Relaxed structures: Li5CuO4

Films of Li5CuO4 with (100) faces were cut to different thicknesses. Each has the bulk's composition, and bare surfaces. Indices refer to the conventional cell of the ordered crystal (P-1). The in-plane lattice was held at the bulk's, and all atoms relaxed.

Li5CuO4 (P-1), relaxed in PBEsol:
{"group": "P-1", "cell": {"a": 3.423, "b": 4.855, "c": 5.502, "alpha": 90.12, "beta": 104.4, "gamma": 96.02}, "sites": [["Cu", "1g", 0, 0.5, 0.5], ["Li", "1a", 0, 0, 0], ["Li", "2i", 0.3015, 0.5153, 0.1403], ["Li", "2i", 0.3085, 0.0065, 0.643], ["O", "2i", 0.1546, 0.8039, 0.3306], ["O", "2i", 0.2155, 0.681, 0.8135]]}

Li5CuO4 (P-1), relaxed in r2SCAN:
{"group": "P-1", "cell": {"a": 3.406, "b": 4.858, "c": 5.51, "alpha": 90.15, "beta": 104.1, "gamma": 95.69}, "sites": [["Cu", "1g", 0, 0.5, 0.5], ["Li", "1a", 0, 0, 0], ["Li", "2i", 0.3002, 0.5174, 0.1391], ["Li", "2i", 0.3074, 0.004, 0.6429], ["O", "2i", 0.1578, 0.8035, 0.332], ["O", "2i", 0.2151, 0.6796, 0.8127]]}

Li5CuO4 (P-1), relaxed in r2SCAN+D3(BJ):
{"group": "P-1", "cell": {"a": 3.361, "b": 4.832, "c": 5.471, "alpha": 90.87, "beta": 104.5, "gamma": 95.9}, "sites": [["Cu", "1g", 0, 0.5, 0.5], ["Li", "1a", 0, 0, 0], ["Li", "2i", 0.3003, 0.5157, 0.1383], ["Li", "2i", 0.3099, 0.0061, 0.6447], ["O", "2i", 0.1546, 0.8022, 0.3312], ["O", "2i", 0.2197, 0.6846, 0.8155]]}

The (100) surface of Li5CuO4 (P-1), 6.6 Å film, relaxed in HSE06:
20
Lattice="4.8443 0.0149 0 0.0052 5.5041 0 0 0 18.3295" pbc="T T F"
Li 3.056 1.348 6.608
Li 0.276 4.16 6.594
O 4.29 2.624 6.995
O 3.689 5.198 6.956
Li 0.454 0.917 7.507
Cu 2.856 3.649 7.5
O 1.42 4.673 8.038
O 2.054 2.071 8.103
Li 0.533 3.083 8.549
Li 2.811 0.341 8.559
Li 3.114 2.234 9.77
Li 0.553 4.981 9.781
O 3.871 0.504 10.226
O 4.511 3.406 10.292
Li 0.627 1.644 10.823
Cu 3.075 4.43 10.829
O 1.641 5.455 11.335
O 2.242 2.882 11.374
Li 2.869 1.228 11.721
Li 0.811 3.905 11.735

The (100) surface of Li5CuO4 (P-1), 6.6 Å film, relaxed in PBEsol:
20
Lattice="4.8546 0 0 -0.0117 5.502 0 0 0 18.3295" pbc="T T F"
Li 3.002 1.315 6.603
Li 0.248 4.126 6.568
O 4.265 2.576 7.018
O 3.673 5.172 6.96
Li 0.405 0.89 7.527
Cu 2.825 3.621 7.507
O 1.38 4.662 8.012
O 2.013 2.038 8.116
Li 2.813 0.31 8.577
Li 0.494 3.074 8.552
Li 3.117 2.246 9.752
Li 0.571 4.984 9.777
O 3.917 0.519 10.213
O 4.539 3.396 10.317
Li 0.671 1.666 10.803
Cu 3.094 4.437 10.823
O 1.654 5.482 11.312
O 2.245 2.886 11.369
Li 2.929 1.241 11.726
Li 0.816 3.932 11.761

The (100) surface of Li5CuO4 (P-1), 6.6 Å film, relaxed in r2SCAN:
20
Lattice="4.8569 -0.0001 0 -0.0119 5.5097 0 0 0 18.3295" pbc="T T F"
Li 3.027 1.331 6.605
Li 0.257 4.15 6.58
O 4.279 2.598 7.016
O 3.682 5.19 6.967
Li 0.421 0.902 7.527
Cu 2.839 3.636 7.512
O 1.394 4.67 8.031
O 2.029 2.05 8.118
Li 2.811 0.324 8.57
Li 0.51 3.081 8.552
Li 3.122 2.236 9.76
Li 0.554 4.988 9.778
O 3.904 0.51 10.212
O 4.528 3.4 10.299
Li 0.655 1.658 10.803
Cu 3.083 4.433 10.817
O 1.642 5.471 11.313
O 2.239 2.879 11.362
Li 2.906 1.229 11.725
Li 0.808 3.919 11.75

The (100) surface of Li5CuO4 (P-1), 6.6 Å film, relaxed in r2SCAN+D3(BJ):
20
Lattice="4.8326 -0.0312 0 -0.0471 5.4707 0 0 0 18.3295" pbc="T T F"
Li 2.976 1.288 6.608
Li 0.232 4.119 6.583
O 4.229 2.544 7.023
O 3.635 5.129 6.965
Li 0.393 0.886 7.548
Cu 2.795 3.585 7.521
O 1.357 4.623 8.036
O 1.986 2.008 8.138
Li 2.803 0.304 8.571
Li 0.472 3.049 8.557
Li 3.084 2.199 9.759
Li 0.535 4.956 9.772
O 3.901 0.496 10.192
O 4.483 3.351 10.294
Li 0.662 1.649 10.781
Cu 3.045 4.39 10.809
O 1.611 5.43 11.307
O 2.205 2.845 11.365
Li 2.911 1.216 11.721
Li 0.775 3.886 11.747

The (100) surface of Li5CuO4 (P-1), 9.9 Å film, relaxed in HSE06:
30
Lattice="4.8443 0.0149 0 0.0052 5.5041 0 0 0 21.6254" pbc="T T F"
Li 3.064 1.374 6.599
Li 0.29 4.183 6.578
O 3.697 5.217 6.93
O 4.304 2.645 6.99
Li 0.449 0.921 7.54
Cu 2.873 3.672 7.502
O 1.44 4.698 8.035
O 2.077 2.101 8.135
Li 2.839 0.369 8.534
Li 0.542 3.112 8.528
Li 3.154 2.233 9.807
Li 0.63 4.992 9.796
O 3.933 0.508 10.148
O 4.568 3.423 10.281
Li 0.721 1.707 10.813
Cu 3.146 4.467 10.813
O 1.718 0.006 11.344
O 2.353 2.921 11.477
Li 3.132 1.196 11.818
Li 0.817 3.926 11.829
Li 0.899 0.302 13.098
Li 3.447 3.06 13.091
O 4.209 1.328 13.49
O 0.007 4.22 13.59
Li 0.993 2.493 14.086
Cu 3.418 5.261 14.123
O 1.982 0.784 14.636
O 2.594 3.717 14.695
Li 3.222 2.055 15.026
Li 1.157 4.735 15.047

The (100) surface of Li5CuO4 (P-1), 9.9 Å film, relaxed in PBEsol:
30
Lattice="4.8546 0 0 -0.0117 5.502 0 0 0 21.6254" pbc="T T F"
Li 2.994 1.321 6.599
Li 0.246 4.131 6.56
O 3.665 5.17 6.941
O 4.263 2.576 7.015
Cu 2.826 3.622 7.515
Li 0.386 0.879 7.565
O 1.383 4.665 8.016
O 2.018 2.046 8.152
Li 0.484 3.081 8.538
Li 2.822 0.319 8.557
Li 3.127 2.223 9.8
Li 0.622 4.979 9.791
O 3.956 0.505 10.141
O 4.568 3.395 10.308
Li 0.717 1.704 10.813
Cu 3.139 4.455 10.813
O 1.721 0.013 11.318
O 2.333 2.903 11.484
Li 3.162 1.185 11.825
Li 0.801 3.932 11.835
Li 0.951 0.328 13.087
Li 3.467 3.09 13.069
O 4.271 1.362 13.474
O 0.039 4.246 13.609
Li 1.049 2.529 14.06
Cu 3.451 5.288 14.111
O 2.026 0.832 14.61
O 2.612 3.74 14.684
Li 3.295 2.087 15.027
Li 1.177 4.779 15.066

The (100) surface of Li5CuO4 (P-1), 9.9 Å film, relaxed in r2SCAN:
30
Lattice="4.8569 -0.0001 0 -0.0119 5.5097 0 0 0 21.6254" pbc="T T F"
Li 3.019 1.347 6.606
Li 0.255 4.165 6.575
O 4.278 2.608 7.02
O 3.675 5.199 6.952
Cu 2.841 3.648 7.525
Li 0.4 0.898 7.574
O 1.398 4.684 8.038
O 2.036 2.069 8.161
Li 0.503 3.099 8.542
Li 2.823 0.342 8.555
Li 3.142 2.227 9.808
Li 0.616 4.992 9.798
O 3.954 0.506 10.141
O 4.57 3.407 10.298
Li 0.717 1.707 10.813
Cu 3.14 4.461 10.813
O 1.722 0.006 11.327
O 2.338 2.907 11.484
Li 3.15 1.186 11.817
Li 0.807 3.93 11.827
Li 0.932 0.314 13.083
Li 3.469 3.071 13.07
O 4.256 1.344 13.464
O 0.025 4.239 13.588
Li 1.035 2.515 14.051
Cu 3.439 5.275 14.101
O 2.014 0.805 14.605
O 2.605 3.724 14.674
Li 3.273 2.066 15.02
Li 1.168 4.758 15.051

The (100) surface of Li5CuO4 (P-1), 9.9 Å film, relaxed in r2SCAN+D3(BJ):
30
Lattice="4.8326 -0.0312 0 -0.0471 5.4707 0 0 0 21.6254" pbc="T T F"
Li 2.961 1.294 6.631
Li 0.223 4.124 6.601
O 3.619 5.128 6.973
O 4.219 2.544 7.052
Li 0.364 0.873 7.625
Cu 2.789 3.587 7.556
O 1.353 4.627 8.062
O 1.984 2.018 8.202
Li 2.801 0.314 8.578
Li 0.46 3.056 8.571
Li 3.094 2.182 9.821
Li 0.588 4.953 9.804
O 3.948 0.484 10.133
O 4.517 3.349 10.311
Li 0.703 1.69 10.813
Cu 3.096 4.41 10.813
O 1.721 0 11.314
O 2.29 2.864 11.492
Li 3.144 1.167 11.805
Li 0.771 3.898 11.821
Li 3.437 3.034 13.048
Li 0.946 0.323 13.054
O 4.255 1.331 13.423
O 0.006 4.223 13.563
Li 1.042 2.506 14.001
Cu 3.403 5.233 14.069
O 2.019 0.805 14.573
O 2.573 3.692 14.652
Li 3.278 2.055 14.994
Li 1.136 4.727 15.024

The (100) surface of Li5CuO4 (P-1), 13.2 Å film, relaxed in HSE06:
40
Lattice="4.8443 0.0149 0 0.0052 5.5041 0 0 0 24.9212" pbc="T T F"
Li 3.088 1.391 6.593
Li 0.313 4.201 6.578
O 3.719 5.234 6.926
O 4.326 2.662 6.986
Li 0.473 0.941 7.533
Cu 2.895 3.689 7.497
O 1.462 4.713 8.034
O 2.099 2.118 8.127
Li 2.86 0.387 8.53
Li 0.562 3.123 8.53
Li 3.154 2.257 9.806
Li 0.647 5.014 9.785
O 3.949 0.527 10.141
O 4.581 3.44 10.281
Cu 3.166 4.489 10.822
Li 0.686 1.699 10.86
O 1.739 0.029 11.343
O 2.376 2.952 11.515
Li 3.148 1.225 11.798
Li 0.829 3.954 11.809
Li 0.973 0.314 13.112
Li 3.499 3.058 13.123
O 4.271 1.33 13.406
O 0.063 4.239 13.578
Li 1.116 2.569 14.061
Cu 3.486 5.298 14.099
O 2.065 0.842 14.64
O 2.698 3.755 14.78
Li 3.492 2.026 15.115
Li 1.161 4.758 15.137
Li 1.24 1.144 16.391
Li 3.786 3.896 16.392
O 4.548 2.164 16.795
O 0.346 5.059 16.888
Cu 3.751 0.594 17.424
Li 1.329 3.326 17.388
O 2.32 1.62 17.936
O 2.933 4.553 17.995
Li 1.489 0.067 18.344
Li 3.558 2.891 18.328

The (100) surface of Li5CuO4 (P-1), 13.2 Å film, relaxed in PBEsol:
40
Lattice="4.8546 0 0 -0.0117 5.502 0 0 0 24.9212" pbc="T T F"
Li 3.006 1.322 6.601
Li 0.258 4.131 6.568
O 3.676 5.171 6.946
O 4.274 2.577 7.019
Cu 2.837 3.623 7.518
Li 0.398 0.882 7.564
O 1.394 4.663 8.024
O 2.028 2.047 8.15
Li 0.493 3.075 8.549
Li 2.831 0.319 8.559
Li 3.114 2.229 9.805
Li 0.623 4.984 9.788
O 3.954 0.505 10.142
O 4.565 3.394 10.312
Cu 3.141 4.457 10.828
Li 0.68 1.689 10.868
O 1.725 0.017 11.325
O 2.336 2.913 11.523
Li 3.163 1.195 11.81
Li 0.793 3.94 11.821
Li 1 0.32 13.1
Li 3.485 3.066 13.111
O 4.312 1.347 13.398
O 0.068 4.244 13.597
Li 1.113 2.572 14.053
Cu 3.495 5.305 14.093
O 2.083 0.866 14.609
O 2.694 3.755 14.779
Li 3.533 2.032 15.117
Li 1.158 4.778 15.134
Li 1.3 1.185 16.372
Li 3.817 3.941 16.362
O 4.619 2.214 16.771
O 0.387 5.099 16.897
Cu 3.81 0.638 17.404
Li 1.395 3.379 17.357
O 2.374 1.684 17.902
O 2.96 4.591 17.976
Li 3.641 2.939 18.32
Li 1.535 0.13 18.353

The (100) surface of Li5CuO4 (P-1), 13.2 Å film, relaxed in r2SCAN:
40
Lattice="4.8569 -0.0001 0 -0.0119 5.5097 0 0 0 24.9212" pbc="T T F"
Li 3.027 1.348 6.609
Li 0.263 4.165 6.584
O 4.284 2.609 7.026
O 3.681 5.2 6.957
Cu 2.847 3.649 7.529
Li 0.406 0.901 7.576
O 1.404 4.683 8.046
O 2.042 2.071 8.162
Li 2.828 0.345 8.559
Li 0.508 3.095 8.555
Li 3.127 2.236 9.816
Li 0.618 5.001 9.797
O 3.953 0.511 10.143
O 4.567 3.411 10.308
Cu 3.144 4.47 10.831
Li 0.677 1.694 10.874
O 1.728 0.017 11.336
O 2.343 2.925 11.532
Li 3.154 1.204 11.807
Li 0.802 3.947 11.819
Li 0.992 0.319 13.102
Li 3.497 3.062 13.114
O 4.307 1.341 13.39
O 0.065 4.249 13.586
Li 1.117 2.573 14.047
Cu 3.495 5.306 14.09
O 2.083 0.855 14.613
O 2.698 3.755 14.778
Li 3.524 2.03 15.105
Li 1.164 4.775 15.124
Li 1.286 1.171 16.367
Li 3.822 3.922 16.362
O 4.609 2.195 16.759
O 0.377 5.093 16.875
Li 1.387 3.365 17.345
Cu 3.804 0.617 17.392
O 2.366 1.657 17.895
O 2.958 4.576 17.964
Li 1.531 0.101 18.337
Li 3.624 2.918 18.313

The (100) surface of Li5CuO4 (P-1), 13.2 Å film, relaxed in r2SCAN+D3(BJ):
40
Lattice="4.8326 -0.0312 0 -0.0471 5.4707 0 0 0 24.9212" pbc="T T F"
Li 0.223 4.12 6.641
Li 2.963 1.291 6.662
O 3.618 5.125 7.007
O 4.22 2.541 7.086
Cu 2.788 3.583 7.588
Li 0.364 0.873 7.653
O 1.352 4.621 8.1
O 1.983 2.014 8.228
Li 2.798 0.311 8.608
Li 0.458 3.046 8.614
Li 0.578 4.957 9.829
Li 3.068 2.184 9.855
O 3.935 0.481 10.164
O 4.503 3.345 10.348
Li 0.648 1.671 10.916
Cu 3.088 4.411 10.856
O 1.716 0.003 11.344
O 2.282 2.874 11.563
Li 3.131 1.176 11.818
Li 0.757 3.908 11.834
Li 1 0.317 13.087
Li 3.459 3.017 13.103
O 4.308 1.319 13.358
O 0.041 4.222 13.578
Li 1.109 2.553 14.005
Cu 3.455 5.253 14.065
O 2.087 0.848 14.573
O 2.655 3.712 14.758
Li 3.522 2.009 15.067
Li 1.132 4.738 15.092
Li 1.299 1.179 16.307
Li 3.792 3.882 16.313
O 4.607 2.179 16.693
O 0.359 5.074 16.821
Cu 3.802 0.61 17.333
Li 1.394 3.352 17.268
O 2.37 1.653 17.835
O 2.925 4.54 17.915
Li 1.534 0.105 18.281
Li 3.627 2.903 18.259
